Relaxed structures from a DFT study of P on O's site in Si2ON2 (Cmc21)

They can include metastable forms and reference structures, such as a clean host or a free molecule. Learned potentials proposed many of the starting structures, and made any amorphous part.

A periodic cell (N32O15PSi32, charge +2, atomic moments summing to 0.6 μB), relaxed in r2SCAN:
80
Lattice="8.8846 -5.5009 0 -8.8846 -5.5009 0 0 -5.5009 -9.712" pbc="T T T"
Si 2.938 -12.829 -9.672
Si -1.598 -10.216 -9.707
Si 1.537 -10.15 -9.677
Si -2.853 -7.486 -9.708
Si 2.884 -7.445 -9.677
Si -7.046 -10.143 -9.557
O -4.42 -12.666 -9.47
O 4.505 -12.49 -9.463
O -0.038 -9.846 -9.46
N -2.443 -14.474 -8.956
N -1.921 -11.734 -8.951
N -1.858 -6.255 -8.967
N -6.868 -11.66 -8.89
N 1.952 -11.655 -8.919
N -2.548 -8.989 -8.946
N -6.192 -8.873 -8.88
N 2.451 -8.909 -8.914
Si -1.554 -11.87 -7.273
Si -2.841 -9.112 -7.255
Si 2.868 -9.069 -7.253
Si 6.022 -9.119 -7.269
Si -1.533 -6.359 -7.261
Si 1.575 -11.81 -7.243
Si -5.936 -9.031 -7.168
Si 1.611 -6.306 -7.211
O 4.443 -9.439 -7.085
O 0.017 -12.204 -7.019
O 0.043 -6.651 -7.025
O -4.397 -9.423 -6.899
N -2.507 -13.107 -6.534
N 2.537 -13.016 -6.479
N -1.902 -10.353 -6.531
N 6.954 -10.352 -6.531
N -6.941 -10.266 -6.504
N 1.919 -10.289 -6.49
N -2.471 -7.591 -6.531
N 2.543 -7.545 -6.497
Si -1.584 -10.213 -4.854
Si 5.992 -7.475 -4.867
Si -2.866 -7.439 -4.862
Si 1.542 -10.132 -4.828
Si -5.999 -7.365 -4.806
Si 2.871 -7.373 -4.827
Si -1.58 -4.702 -4.849
Si 1.551 -4.615 -4.826
O -4.423 -7.075 -4.568
O 4.444 -7.109 -4.558
O -0.024 -4.32 -4.589
O -0.028 -9.86 -4.527
N -1.943 -11.745 -4.132
N -2.541 -8.975 -4.124
N 6.322 -8.995 -4.104
N -6.43 -8.864 -4.064
N 2.439 -8.871 -4.069
N -1.918 -6.222 -4.106
N 1.967 -6.12 -4.076
N 1.957 -11.62 -4.039
Si -2.945 -9.076 -2.475
Si 7.235 -6.427 -2.473
Si 2.869 -8.985 -2.438
Si -1.567 -6.352 -2.437
Si -7.388 -6.348 -2.417
Si 1.582 -6.258 -2.41
Si -2.926 -3.659 -2.431
Si 2.82 -3.525 -2.401
O 0.016 -6.585 -2.18
O -0.066 -12.115 -2.148
O 4.368 -9.487 -2.139
O -4.498 -9.334 -2.148
N -2.147 -10.434 -1.717
N 6.351 -7.653 -1.678
N -2.45 -7.63 -1.677
N -2.006 -4.879 -1.659
N 1.772 -10.212 -1.625
N -6.423 -7.504 -1.627
N 2.515 -7.514 -1.631
N 1.93 -4.769 -1.633
P 0.21 -9.205 -0.974
Si 7.126 -4.78 -0.065
Si -2.843 -7.449 -0.011

A periodic cell (N32O15PSi32, charge +3), relaxed in HSE06:
80
Lattice="8.8846 -5.5009 0 -8.8846 -5.5009 0 0 -5.5009 -9.712" pbc="T T T"
Si 2.936 -12.861 -9.699
Si -6.686 -10.26 -9.71
Si -1.553 -10.224 -9.683
Si 1.583 -10.187 -9.679
Si 7.013 -10.182 -9.672
Si -2.821 -7.483 -9.703
Si -2.86 -12.953 -9.65
O 4.513 -12.57 -9.476
O 0.009 -9.877 -9.46
N 7.004 -11.701 -8.964
N 2.58 -14.388 -8.9
N -6.815 -11.696 -8.911
N -1.919 -11.745 -8.931
N 1.969 -11.689 -8.925
N -2.485 -8.979 -8.945
N 2.535 -8.955 -8.921
N 6.183 -8.973 -8.87
Si 1.564 -11.834 -7.254
Si -2.843 -9.113 -7.267
Si -1.533 -6.347 -7.263
Si -1.557 -11.887 -7.247
Si 2.849 -9.096 -7.227
Si 5.938 -9.124 -7.168
Si -5.971 -9.049 -7.188
Si 1.617 -6.318 -7.233
O 0.043 -6.648 -7.089
O 0.007 -12.234 -7.028
O -4.413 -9.42 -6.998
O 4.392 -9.471 -6.888
N -2.525 -13.103 -6.501
N 2.531 -13.039 -6.494
N -1.92 -10.361 -6.531
N 6.949 -10.351 -6.512
N -6.935 -10.297 -6.512
N 1.872 -10.31 -6.512
N -2.467 -7.59 -6.537
N 2.53 -7.561 -6.506
Si -1.566 -10.207 -4.872
Si -2.881 -7.426 -4.883
Si 1.543 -10.155 -4.838
Si 6.005 -7.458 -4.832
Si -6.01 -7.389 -4.823
Si 2.888 -7.409 -4.838
Si -1.557 -4.699 -4.84
Si 1.573 -4.664 -4.839
O -0.025 -9.835 -4.558
O -4.432 -7.088 -4.565
O 0.002 -4.378 -4.573
O 4.454 -7.117 -4.539
N -1.924 -11.719 -4.105
N 1.936 -11.657 -4.07
N -2.558 -8.973 -4.147
N 6.397 -8.97 -4.084
N -6.408 -8.906 -4.092
N 2.478 -8.914 -4.089
N -1.924 -6.232 -4.082
N 1.974 -6.163 -4.084
Si -3.019 -9.125 -2.547
Si 2.931 -9.028 -2.459
Si 7.319 -6.415 -2.465
Si -7.308 -6.308 -2.415
Si -1.486 -6.325 -2.446
Si 1.638 -6.315 -2.418
Si -2.848 -3.633 -2.422
Si 2.769 -3.556 -2.426
O 4.468 -9.404 -2.154
O -0.007 -11.931 -2.102
O -4.521 -9.271 -2.119
O 0.061 -6.64 -2.136
N -2.079 -10.353 -1.713
N 6.454 -7.63 -1.658
N 2.069 -10.316 -1.641
N -2.157 -7.826 -1.594
N -6.504 -7.587 -1.639
N 2.541 -7.561 -1.648
N -1.982 -4.912 -1.638
N 1.96 -4.826 -1.639
P -0.671 -9.04 -1.479
O -4.415 -7.067 -0.018
Si 2.893 -2 -0.014

A periodic cell (N32O15PSi32, charge +2, net moment 1 μB), relaxed in HSE06:
80
Lattice="8.8846 -5.5009 0 -8.8846 -5.5009 0 0 -5.5009 -9.712" pbc="T T T"
O 4.421 -12.627 -9.474
O -0.027 -9.867 -9.478
O -4.446 -12.741 -9.439
N -6.897 -11.733 -8.953
N 1.904 -11.714 -8.951
N 6.914 -11.746 -8.96
N -2.532 -8.969 -8.959
N 2.452 -8.985 -8.957
N -2.291 -14.39 -8.922
N 2.468 -14.433 -8.939
P -0.37 -14.269 -8.875
N -1.966 -11.686 -8.94
Si -1.592 -11.802 -7.254
Si 1.562 -11.821 -7.265
Si -2.898 -9.088 -7.281
Si 2.874 -9.105 -7.297
Si -1.575 -6.367 -7.276
Si 1.578 -6.361 -7.261
O 4.47 -9.425 -7.187
Si -6.036 -9.085 -7.231
Si 6.035 -9.088 -7.221
O -4.472 -9.413 -7.06
O 0.003 -6.687 -7.102
O -0.016 -12.054 -6.978
N -2.488 -13.081 -6.52
N 2.456 -13.086 -6.518
N -6.968 -10.341 -6.533
N -1.995 -10.319 -6.511
N 1.99 -10.338 -6.513
N 6.961 -10.343 -6.532
N -2.518 -7.581 -6.532
N 2.52 -7.592 -6.541
Si -1.579 -10.176 -4.852
Si 1.562 -10.184 -4.859
Si -2.891 -7.434 -4.858
Si 2.873 -7.431 -4.864
Si -6.03 -7.434 -4.848
Si 6.01 -7.434 -4.847
Si -1.571 -4.692 -4.844
Si 1.556 -4.688 -4.849
O -0.007 -9.851 -4.627
O -4.46 -7.108 -4.619
O 4.441 -7.112 -4.612
O -0.008 -4.359 -4.601
N -1.939 -11.7 -4.11
N 1.924 -11.697 -4.097
N -6.395 -8.951 -4.106
N 6.371 -8.955 -4.111
N -2.511 -8.941 -4.1
N 2.49 -8.941 -4.114
N -1.957 -6.2 -4.107
N 1.935 -6.201 -4.113
Si 2.881 -9.067 -2.468
Si 7.299 -6.382 -2.454
Si -2.902 -9.091 -2.449
Si -7.333 -6.38 -2.444
Si -1.577 -6.351 -2.443
Si 1.55 -6.352 -2.447
Si -2.884 -3.617 -2.442
Si 2.856 -3.62 -2.44
O -4.458 -9.424 -2.162
O 4.428 -9.43 -2.172
O -0.014 -6.688 -2.188
O -0.015 -12.145 -2.145
N -1.988 -10.365 -1.701
N 1.968 -10.347 -1.69
N -6.401 -7.605 -1.678
N -2.503 -7.596 -1.673
N 2.476 -7.593 -1.677
N 6.376 -7.61 -1.684
N -1.972 -4.857 -1.674
N 1.929 -4.854 -1.679
Si 7.221 -4.815 -0.063
Si -2.876 -7.377 -0.03
Si 2.852 -7.398 -0.021
Si -6.917 -4.783 -0.042
Si -1.59 -4.683 -0.01
Si 1.53 -4.711 -0.014
Si -2.905 -1.988 -0.021
Si 2.864 -2.032 -0.019

A periodic cell (N32O15PSi32, charge +1), relaxed in HSE06:
80
Lattice="8.8846 -5.5009 0 -8.8846 -5.5009 0 0 -5.5009 -9.712" pbc="T T T"
Si 2.989 -12.834 -9.671
Si 1.536 -10.162 -9.674
Si 2.877 -7.438 -9.678
O -4.419 -12.696 -9.513
O 4.546 -12.444 -9.488
Si -6.998 -10.1 -9.518
O -0.046 -9.897 -9.457
N -2.456 -14.511 -8.977
N -1.939 -11.761 -8.966
N -2.549 -9.003 -8.958
N -1.825 -6.265 -9.004
N 1.989 -11.659 -8.916
N -6.804 -11.638 -8.873
N -6.037 -8.878 -8.871
N 2.426 -8.902 -8.91
Si -1.551 -11.897 -7.294
Si -2.817 -9.123 -7.262
Si 2.857 -9.07 -7.252
Si 6.012 -9.143 -7.303
Si -1.515 -6.361 -7.305
Si 1.587 -11.816 -7.248
Si -5.883 -9.02 -7.163
Si 1.636 -6.292 -7.219
O 0.026 -12.218 -7.059
O 4.43 -9.438 -7.089
O 0.064 -6.617 -7.042
O -4.357 -9.41 -6.827
N -2.495 -13.138 -6.552
N -1.892 -10.38 -6.551
N 2.542 -13.015 -6.472
N 6.933 -10.377 -6.55
N -6.904 -10.257 -6.506
N 1.916 -10.295 -6.484
N -2.427 -7.606 -6.547
N 2.531 -7.552 -6.487
Si -1.592 -10.239 -4.867
Si -2.865 -7.467 -4.883
Si 6.001 -7.508 -4.885
Si -1.588 -4.734 -4.871
Si 1.534 -10.132 -4.819
Si -6.01 -7.355 -4.795
Si 2.872 -7.382 -4.819
Si 1.557 -4.617 -4.837
O -0.041 -9.87 -4.553
O -4.423 -7.092 -4.595
O 4.451 -7.146 -4.58
O -0.028 -4.361 -4.632
N -1.942 -11.775 -4.157
N -2.557 -9.004 -4.145
N 6.327 -9.026 -4.118
N 2.414 -8.864 -4.053
N -6.475 -8.845 -4.061
N -1.921 -6.25 -4.12
N 1.993 -6.108 -4.072
N 1.961 -11.607 -4.018
Si -2.969 -9.122 -2.487
Si 7.202 -6.422 -2.481
Si 2.837 -9 -2.412
Si -1.561 -6.393 -2.45
Si -7.41 -6.291 -2.382
Si 1.593 -6.273 -2.407
Si -2.932 -3.689 -2.443
Si 2.775 -3.503 -2.399
O -0.091 -12.072 -2.166
O 4.358 -9.496 -2.171
O -4.542 -9.274 -2.188
O 0.026 -6.62 -2.218
N -2.254 -10.488 -1.74
N -2.447 -7.667 -1.699
N 6.376 -7.701 -1.692
N -2.012 -4.916 -1.672
N 1.761 -10.194 -1.586
N -6.479 -7.498 -1.612
N 2.554 -7.5 -1.63
N 1.91 -4.769 -1.633
P 0.178 -9.165 -0.613
Si 7.187 -4.782 -0.141
Si -2.844 -7.495 -0.033
Si -1.611 -4.743 -0.007
Si -2.828 -1.984 -0.015

A periodic cell (N32O15PSi32, net moment 1 μB), relaxed in HSE06:
80
Lattice="8.8846 -5.5009 0 -8.8846 -5.5009 0 0 -5.5009 -9.712" pbc="T T T"
Si -1.576 -10.222 -9.697
Si 1.58 -10.221 -9.698
Si -7.112 -10.145 -9.708
Si 7.117 -10.147 -9.706
P 0.004 -14.418 -9.494
O -4.516 -12.505 -9.537
O 4.522 -12.504 -9.542
O 0.002 -9.939 -9.43
N -6.971 -11.691 -8.96
N 6.976 -11.695 -8.96
N -6.061 -8.981 -8.959
N 6.065 -8.983 -8.958
N -1.998 -11.721 -8.945
N 2.003 -11.719 -8.944
N -2.487 -8.956 -8.944
N 2.489 -8.954 -8.947
Si -1.57 -11.865 -7.285
Si 1.576 -11.864 -7.284
Si -5.906 -9.087 -7.257
Si -2.816 -9.095 -7.26
Si 2.819 -9.093 -7.262
Si 5.91 -9.09 -7.256
Si -1.566 -6.311 -7.286
Si 1.572 -6.312 -7.285
O 0.003 -12.206 -7.059
O 0.003 -6.595 -7.006
O -4.364 -9.419 -6.894
O 4.366 -9.42 -6.895
N -2.52 -13.086 -6.531
N 2.526 -13.084 -6.529
N -6.889 -10.316 -6.544
N -1.882 -10.34 -6.529
N 1.886 -10.338 -6.53
N 6.893 -10.318 -6.541
N -2.46 -7.574 -6.532
N 2.467 -7.572 -6.53
Si -6.014 -7.435 -4.853
Si -2.867 -7.435 -4.866
Si 2.873 -7.432 -4.864
Si 6.02 -7.437 -4.854
Si -1.576 -4.689 -4.873
Si 1.58 -4.688 -4.875
Si -1.561 -10.188 -4.848
Si 1.565 -10.188 -4.849
O 0.002 -4.391 -4.67
O 0.002 -9.858 -4.561
O -4.439 -7.125 -4.614
O 4.446 -7.126 -4.613
N -1.942 -11.698 -4.103
N 1.949 -11.695 -4.101
N -6.424 -8.935 -4.102
N -2.5 -8.945 -4.109
N 2.503 -8.943 -4.11
N 6.427 -8.937 -4.101
N -1.958 -6.19 -4.101
N 1.964 -6.187 -4.1
Si -2.925 -9.09 -2.451
Si 2.929 -9.085 -2.452
Si -1.574 -6.368 -2.43
Si 1.577 -6.366 -2.429
Si -7.298 -6.323 -2.426
Si 7.304 -6.324 -2.428
Si -2.808 -3.6 -2.431
Si 2.813 -3.599 -2.432
O 0.003 -12.023 -2.179
O -4.496 -9.38 -2.214
O 4.501 -9.374 -2.214
O 0.001 -6.702 -2.229
N -2.092 -10.369 -1.67
N 2.098 -10.365 -1.672
N -6.471 -7.617 -1.661
N -2.524 -7.596 -1.669
N 2.527 -7.594 -1.667
N 6.48 -7.619 -1.662
N -1.922 -4.859 -1.662
N 1.925 -4.856 -1.664
Si -2.964 -7.428 -0.003
Si 2.969 -7.426 -0.003
Si -2.815 -1.945 -0.006
Si 2.82 -1.942 -0.005

A periodic cell (N32O15PSi32, charge -1), relaxed in HSE06:
80
Lattice="8.8846 -5.5009 0 -8.8846 -5.5009 0 0 -5.5009 -9.712" pbc="T T T"
Si -1.583 -10.218 -9.703
Si 1.581 -10.217 -9.703
Si -7.201 -10.116 -9.695
Si 7.201 -10.118 -9.695
O -4.503 -12.493 -9.545
O 4.503 -12.491 -9.548
O -0.001 -9.923 -9.449
P 0 -14.522 -9.089
N -6.965 -11.696 -8.974
N -1.988 -11.722 -8.952
N 1.988 -11.721 -8.952
N 6.966 -11.698 -8.975
N -6.029 -8.996 -8.988
N -2.497 -8.952 -8.957
N 2.495 -8.951 -8.957
N 6.029 -8.998 -8.988
Si -1.571 -11.862 -7.29
Si 1.57 -11.861 -7.29
Si -5.919 -9.091 -7.284
Si -2.826 -9.083 -7.271
Si 2.824 -9.082 -7.271
Si 5.918 -9.092 -7.285
Si -1.563 -6.298 -7.307
Si 1.563 -6.297 -7.307
O 0 -12.119 -6.998
O 0 -6.592 -6.999
O -4.371 -9.388 -6.899
O 4.37 -9.388 -6.9
N -2.507 -13.093 -6.54
N 2.507 -13.091 -6.54
N -6.846 -10.337 -6.529
N -1.917 -10.34 -6.536
N 1.915 -10.339 -6.536
N 6.845 -10.338 -6.529
N -2.446 -7.573 -6.536
N 2.446 -7.572 -6.536
Si -1.569 -10.192 -4.861
Si 1.568 -10.192 -4.861
Si -6.018 -7.441 -4.866
Si -2.862 -7.436 -4.874
Si 2.862 -7.435 -4.874
Si 6.018 -7.443 -4.866
Si -1.585 -4.694 -4.883
Si 1.584 -4.694 -4.884
O 0 -4.397 -4.694
O 0 -9.872 -4.593
O -4.44 -7.133 -4.636
O 4.441 -7.133 -4.636
N -1.957 -11.696 -4.108
N 1.958 -11.695 -4.107
N -6.428 -8.937 -4.104
N -2.49 -8.944 -4.112
N 2.489 -8.942 -4.113
N 6.427 -8.938 -4.104
N -1.962 -6.191 -4.1
N 1.962 -6.19 -4.099
Si -2.902 -9.096 -2.446
Si 2.901 -9.095 -2.446
Si -1.578 -6.365 -2.429
Si 1.577 -6.364 -2.429
Si -7.301 -6.323 -2.428
Si 7.301 -6.324 -2.429
Si -2.828 -3.598 -2.437
Si 2.827 -3.598 -2.437
O 0 -12.086 -2.209
O -4.482 -9.393 -2.235
O 4.48 -9.392 -2.235
O -0.001 -6.679 -2.228
N -2.049 -10.361 -1.676
N 2.048 -10.36 -1.676
N -6.45 -7.611 -1.673
N -2.527 -7.591 -1.68
N 2.526 -7.59 -1.679
N 6.45 -7.612 -1.673
N -1.936 -4.854 -1.667
N 1.934 -4.853 -1.668
Si -2.953 -7.444 -0.009
Si 2.954 -7.442 -0.009
Si -2.834 -1.929 -0.012
Si 2.833 -1.929 -0.012

A periodic cell (N32O15PSi32, charge +1, net moment 2 μB), relaxed in HSE06:
80
Lattice="8.8846 -5.5009 0 -8.8846 -5.5009 0 0 -5.5009 -9.712" pbc="T T T"
O -4.495 -12.566 -9.496
O 4.492 -12.559 -9.503
O -0.004 -9.906 -9.453
P -0.005 -14.321 -9.306
N -6.972 -11.71 -8.965
N -1.98 -11.705 -8.951
N 1.974 -11.704 -8.951
N 6.969 -11.714 -8.965
N -6.221 -8.954 -8.963
N -2.493 -8.958 -8.954
N 2.484 -8.956 -8.956
N 6.222 -8.955 -8.962
Si -1.576 -11.842 -7.281
Si 1.572 -11.841 -7.28
Si -2.847 -9.093 -7.275
Si 2.842 -9.091 -7.278
Si -1.571 -6.331 -7.278
Si 1.568 -6.33 -7.278
Si -5.965 -9.085 -7.245
Si 5.962 -9.087 -7.244
O -0.002 -12.158 -7.04
O -4.411 -9.423 -6.99
O 4.406 -9.424 -6.995
O -0.001 -6.638 -7.033
N -2.507 -13.081 -6.531
N 2.504 -13.08 -6.53
N -6.933 -10.319 -6.544
N -1.922 -10.331 -6.529
N 1.918 -10.329 -6.53
N 6.929 -10.321 -6.543
N -2.49 -7.574 -6.539
N 2.489 -7.573 -6.538
Si -1.567 -10.179 -4.856
Si 1.563 -10.178 -4.857
Si -6.016 -7.428 -4.854
Si -2.875 -7.428 -4.868
Si 2.871 -7.426 -4.867
Si 6.012 -7.43 -4.855
Si -1.573 -4.681 -4.864
Si 1.568 -4.681 -4.865
O -0.002 -9.85 -4.586
O -4.444 -7.11 -4.616
O 4.442 -7.109 -4.616
O -0.002 -4.362 -4.637
N -1.942 -11.692 -4.11
N 1.939 -11.69 -4.108
N -6.401 -8.939 -4.109
N -2.504 -8.938 -4.11
N 2.499 -8.936 -4.113
N 6.395 -8.94 -4.109
N -1.951 -6.19 -4.111
N 1.947 -6.188 -4.11
Si -2.908 -9.08 -2.455
Si 2.903 -9.076 -2.457
Si -1.572 -6.351 -2.442
Si 1.566 -6.351 -2.441
Si -7.312 -6.347 -2.444
Si 7.309 -6.348 -2.446
Si -2.846 -3.603 -2.439
Si 2.842 -3.602 -2.439
O -0.002 -12.094 -2.171
O -4.47 -9.403 -2.19
O 4.464 -9.4 -2.19
O -0.003 -6.692 -2.207
N -2.019 -10.352 -1.687
N 2.015 -10.349 -1.688
N -6.431 -7.603 -1.677
N -2.512 -7.586 -1.676
N 2.507 -7.585 -1.674
N 6.429 -7.605 -1.677
N -1.939 -4.849 -1.674
N 1.932 -4.847 -1.675
Si -2.933 -7.398 -0.02
Si 2.93 -7.396 -0.019
Si -7.121 -4.707 -0.021
Si -1.574 -4.704 -0.002
Si 1.567 -4.704 -0.002
Si 7.122 -4.709 -0.02
Si -2.84 -1.964 -0.015
Si 2.835 -1.962 -0.014

A periodic cell (N32O15PSi32, charge +3), relaxed in DD-RSH-CAM:
80
Lattice="8.8846 -5.5009 0 -8.8846 -5.5009 0 0 -5.5009 -9.712" pbc="T T T"
Si 2.939 -12.876 -9.699
Si -6.644 -10.271 -9.703
Si -1.556 -10.236 -9.68
Si 1.586 -10.207 -9.675
Si 6.981 -10.182 -9.663
Si -2.814 -7.492 -9.703
Si -2.874 -12.96 -9.645
O 4.517 -12.631 -9.52
O 0.01 -9.957 -9.487
N 6.956 -11.688 -8.953
N 2.58 -14.395 -8.892
N -6.77 -11.695 -8.897
N -1.964 -11.74 -8.92
N 2.005 -11.692 -8.911
N -2.446 -8.971 -8.933
N 2.495 -8.955 -8.907
N 6.192 -8.964 -8.854
Si 1.568 -11.83 -7.251
Si -2.83 -9.098 -7.263
Si -1.539 -6.326 -7.262
Si -1.562 -11.875 -7.245
Si 2.834 -9.088 -7.22
Si 5.932 -9.107 -7.16
Si -5.962 -9.042 -7.184
Si 1.621 -6.305 -7.234
O 0.004 -12.167 -7.07
O 0.04 -6.556 -7.141
O -4.401 -9.345 -7.023
O 4.383 -9.395 -6.915
N -2.488 -13.107 -6.486
N 2.489 -13.054 -6.481
N -1.952 -10.365 -6.518
N 6.9 -10.355 -6.496
N -6.883 -10.309 -6.495
N 1.91 -10.326 -6.493
N -2.423 -7.591 -6.524
N 2.472 -7.572 -6.488
Si -1.566 -10.216 -4.868
Si -2.877 -7.433 -4.883
Si 1.549 -10.171 -4.83
Si 6.011 -7.464 -4.828
Si -6.019 -7.407 -4.82
Si 2.881 -7.425 -4.835
Si -1.561 -4.708 -4.839
Si 1.58 -4.68 -4.837
O -0.021 -9.902 -4.593
O -4.436 -7.159 -4.611
O 4.452 -7.187 -4.585
O 0.004 -4.457 -4.624
N -1.961 -11.709 -4.087
N 1.97 -11.659 -4.052
N -2.521 -8.963 -4.134
N 6.443 -8.958 -4.07
N -6.449 -8.905 -4.076
N 2.45 -8.915 -4.074
N -1.966 -6.221 -4.067
N 2.011 -6.161 -4.069
Si -3.022 -9.11 -2.552
Si 2.932 -9.021 -2.455
Si 7.326 -6.396 -2.461
Si -7.298 -6.299 -2.404
Si -1.492 -6.315 -2.444
Si 1.635 -6.315 -2.414
Si -2.834 -3.615 -2.42
Si 2.759 -3.555 -2.421
O 4.481 -9.322 -2.19
O -4.525 -9.213 -2.169
O 0.054 -6.592 -2.18
O -0.001 -11.847 -2.133
N -2.11 -10.342 -1.701
N 2.136 -10.334 -1.626
N -2.142 -7.829 -1.58
N -6.542 -7.602 -1.623
N 2.509 -7.571 -1.635
N 6.503 -7.629 -1.645
N -2.007 -4.913 -1.626
N 1.989 -4.839 -1.624
P -0.699 -9.068 -1.475
O -4.427 -7.134 -0.039
Si 2.881 -2.017 -0.009

A periodic cell (N32O15PSi32, charge +2, net moment 1 μB), relaxed in DD-RSH-CAM:
80
Lattice="8.8846 -5.5009 0 -8.8846 -5.5009 0 0 -5.5009 -9.712" pbc="T T T"
O -4.461 -12.784 -9.494
O 4.432 -12.68 -9.526
O -0.026 -9.947 -9.506
N -2.333 -14.384 -8.906
N 2.503 -14.435 -8.928
P -0.433 -14.309 -8.889
N -6.842 -11.732 -8.939
N -2.01 -11.683 -8.927
N 1.943 -11.718 -8.939
N 6.867 -11.738 -8.946
N -2.494 -8.964 -8.943
N 2.419 -8.988 -8.94
Si -1.596 -11.799 -7.253
Si 1.559 -11.822 -7.265
Si -2.878 -9.077 -7.273
Si 2.851 -9.1 -7.285
Si -1.582 -6.348 -7.277
Si 1.583 -6.343 -7.262
O 4.445 -9.355 -7.178
Si -6.017 -9.074 -7.221
Si 6.007 -9.076 -7.208
O 0.003 -6.592 -7.151
O -4.453 -9.34 -7.068
O -0.02 -12.012 -7.029
N -2.463 -13.086 -6.507
N 2.425 -13.094 -6.507
N -6.914 -10.347 -6.52
N -2.014 -10.328 -6.499
N 2 -10.349 -6.501
N 6.907 -10.346 -6.519
N -2.467 -7.587 -6.515
N 2.467 -7.601 -6.524
Si 1.561 -10.198 -4.853
Si -2.885 -7.443 -4.856
Si 2.865 -7.443 -4.862
Si 1.563 -4.701 -4.851
Si -1.582 -10.186 -4.848
Si -6.035 -7.445 -4.846
Si 6.013 -7.441 -4.842
Si -1.578 -4.703 -4.845
O -0.008 -9.918 -4.65
O -4.46 -7.181 -4.657
O -0.008 -4.437 -4.653
O 4.438 -7.188 -4.649
N -1.975 -11.692 -4.095
N 1.957 -11.694 -4.081
N -6.437 -8.944 -4.094
N -2.479 -8.935 -4.087
N 2.456 -8.938 -4.104
N 6.416 -8.944 -4.097
N -1.996 -6.191 -4.093
N 1.97 -6.196 -4.099
Si 2.893 -9.052 -2.474
Si -2.909 -9.077 -2.449
Si -7.324 -6.365 -2.436
Si 7.295 -6.362 -2.448
Si -1.581 -6.344 -2.44
Si 1.553 -6.348 -2.444
Si -2.861 -3.604 -2.439
Si 2.84 -3.615 -2.439
O -0.012 -12.039 -2.177
O -4.47 -9.349 -2.205
O 4.446 -9.348 -2.214
O -0.015 -6.628 -2.226
N -2.055 -10.374 -1.687
N 2.055 -10.362 -1.673
N -6.455 -7.622 -1.662
N -2.476 -7.601 -1.658
N 2.448 -7.602 -1.667
N 6.431 -7.619 -1.667
N -1.999 -4.865 -1.659
N 1.958 -4.867 -1.664
Si 7.161 -4.815 -0.056
Si -2.892 -7.38 -0.028
Si 2.864 -7.407 -0.023
Si -6.776 -4.801 -0.035
Si -1.593 -4.699 -0.004
Si 1.535 -4.731 -0.009
Si 2.852 -2.057 -0.017
Si -2.893 -2.001 -0.019

A periodic cell (N32O15PSi32, charge +1), relaxed in DD-RSH-CAM:
80
Lattice="8.8846 -5.5009 0 -8.8846 -5.5009 0 0 -5.5009 -9.712" pbc="T T T"
Si 2.982 -12.847 -9.67
Si 1.546 -10.175 -9.671
Si 2.869 -7.453 -9.678
O -4.431 -12.756 -9.549
O 4.542 -12.514 -9.523
Si -6.974 -10.112 -9.521
O -0.038 -9.967 -9.491
N -2.451 -14.496 -8.963
N -1.978 -11.751 -8.952
N 7.014 -11.748 -8.991
N 2.02 -11.655 -8.903
N -6.766 -11.637 -8.862
N -2.505 -8.993 -8.945
N -6.063 -8.876 -8.858
N 2.396 -8.899 -8.897
Si -1.557 -11.884 -7.29
Si -2.804 -9.107 -7.258
Si 6.01 -9.127 -7.295
Si -1.523 -6.343 -7.301
Si 1.592 -11.811 -7.246
Si 2.849 -9.063 -7.248
Si -5.885 -9.014 -7.158
Si 1.639 -6.284 -7.219
O 0.024 -12.147 -7.092
O 4.426 -9.366 -7.116
O 0.061 -6.539 -7.09
O -4.349 -9.338 -6.863
N -2.463 -13.14 -6.537
N 2.506 -13.028 -6.459
N -1.925 -10.383 -6.536
N 6.894 -10.379 -6.534
N -6.865 -10.271 -6.488
N 1.952 -10.306 -6.47
N -2.388 -7.606 -6.531
N 2.486 -7.561 -6.474
Si -1.594 -10.243 -4.864
Si -2.861 -7.47 -4.879
Si 6.003 -7.511 -4.88
Si -1.589 -4.739 -4.866
Si 1.544 -10.15 -4.814
Si -6.015 -7.373 -4.793
Si 2.862 -7.398 -4.817
Si 1.565 -4.636 -4.832
O -0.02 -4.435 -4.668
O -0.033 -9.94 -4.593
O -4.428 -7.159 -4.633
O 4.443 -7.219 -4.62
N -1.983 -11.76 -4.14
N -2.52 -8.992 -4.128
N 6.368 -9.011 -4.102
N -1.956 -6.238 -4.102
N 2.018 -6.113 -4.057
N 1.989 -11.613 -4.007
N 2.387 -8.866 -4.041
N -6.504 -8.849 -4.048
Si -2.965 -9.107 -2.483
Si 7.197 -6.401 -2.475
Si 2.841 -8.994 -2.413
Si -1.566 -6.384 -2.442
Si -7.408 -6.295 -2.383
Si 1.591 -6.275 -2.4
Si -2.913 -3.672 -2.438
Si 2.776 -3.506 -2.398
O -0.095 -12.003 -2.204
O 4.374 -9.427 -2.2
O -4.537 -9.211 -2.232
O 0.02 -6.568 -2.239
N -2.287 -10.483 -1.726
N -2.431 -7.665 -1.685
N 6.417 -7.697 -1.68
N -2.033 -4.919 -1.658
N 1.794 -10.21 -1.581
N -6.513 -7.517 -1.601
N 2.526 -7.513 -1.618
N 1.948 -4.785 -1.62
P 0.188 -9.219 -0.624
Si 7.146 -4.776 -0.133
Si -2.852 -7.494 -0.029
Si -1.608 -4.751 -0.002
Si -2.821 -1.991 -0.013
